Relaxed structures: Cd5S3Se2

In Cd5S3Se2, a fraction x of the Cd atoms was replaced by Zn. Every composition used one cell of 10 atoms with 5 of these sites, and the atoms and the lattice relaxed.

Cd5S3Se2 (Immm), relaxed in r2SCAN (VASP):
{"group": "Immm", "cell": {"a": 3.921, "b": 5.56, "c": 19.644}, "sites": [["Cd", "2a", 0, 0, 0], ["Cd", "4i", 0, 0, 0.1944], ["Cd", "4i", 0, 0, 0.4036], ["S", "2d", 0, 0.5, 0], ["S", "4j", 0, 0.5, 0.4033], ["Se", "4j", 0, 0.5, 0.1992]]}

Cd5S3Se2 (Immm), relaxed in PBEsol (GPAW):
{"group": "Immm", "cell": {"a": 3.866, "b": 5.494, "c": 19.419}, "sites": [["Cd", "2a", 0, 0, 0], ["Cd", "4i", 0, 0, 0.1939], ["Cd", "4i", 0, 0, 0.4038], ["S", "2d", 0, 0.5, 0], ["S", "4j", 0, 0.5, 0.4034], ["Se", "4j", 0, 0.5, 0.1995]]}

ZnCd4S3Se2 (Immm), unstable to distortion according to a learned potential, relaxed in PBEsol (GPAW):
{"group": "Immm", "cell": {"a": 3.788, "b": 5.449, "c": 19.261}, "sites": [["Cd", "4i", 0, 0, 0.1899], ["Cd", "4i", 0, 0, 0.4048], ["S", "2d", 0, 0.5, 0], ["S", "4j", 0, 0.5, 0.4116], ["Se", "4j", 0, 0.5, 0.2006], ["Zn", "2a", 0, 0, 0]]}

Zn3Cd2S3Se2 (Immm), unstable to distortion according to a learned potential, relaxed in PBEsol (GPAW):
{"group": "Immm", "cell": {"a": 3.699, "b": 5.287, "c": 18.745}, "sites": [["Cd", "4i", 0, 0, 0.4003], ["S", "2d", 0, 0.5, 0], ["S", "4j", 0, 0.5, 0.4044], ["Se", "4j", 0, 0.5, 0.2085], ["Zn", "2a", 0, 0, 0], ["Zn", "4i", 0, 0, 0.1905]]}

Zn4CdS3Se2 (Immm), unstable to distortion according to a learned potential, relaxed in PBEsol (GPAW):
{"group": "Immm", "cell": {"a": 3.647, "b": 5.227, "c": 18.441}, "sites": [["Cd", "2a", 0, 0, 0], ["S", "2d", 0, 0.5, 0], ["S", "4j", 0, 0.5, 0.3949], ["Se", "4j", 0, 0.5, 0.1985], ["Zn", "4i", 0, 0, 0.1956], ["Zn", "4i", 0, 0, 0.4024]]}

Zn5S3Se2 (Immm), unstable to distortion according to a learned potential, relaxed in r2SCAN (VASP):
{"group": "Immm", "cell": {"a": 3.641, "b": 5.173, "c": 18.311}, "sites": [["S", "2d", 0, 0.5, 0], ["S", "4j", 0, 0.5, 0.4038], ["Se", "4j", 0, 0.5, 0.1988], ["Zn", "2a", 0, 0, 0], ["Zn", "4i", 0, 0, 0.1924], ["Zn", "4i", 0, 0, 0.4045]]}

Zn5S3Se2 (Immm), unstable to distortion according to a learned potential, relaxed in PBEsol (GPAW):
{"group": "Immm", "cell": {"a": 3.592, "b": 5.137, "c": 18.188}, "sites": [["S", "2d", 0, 0.5, 0], ["S", "4j", 0, 0.5, 0.404], ["Se", "4j", 0, 0.5, 0.1995], ["Zn", "2a", 0, 0, 0], ["Zn", "4i", 0, 0, 0.1912], ["Zn", "4i", 0, 0, 0.4047]]}
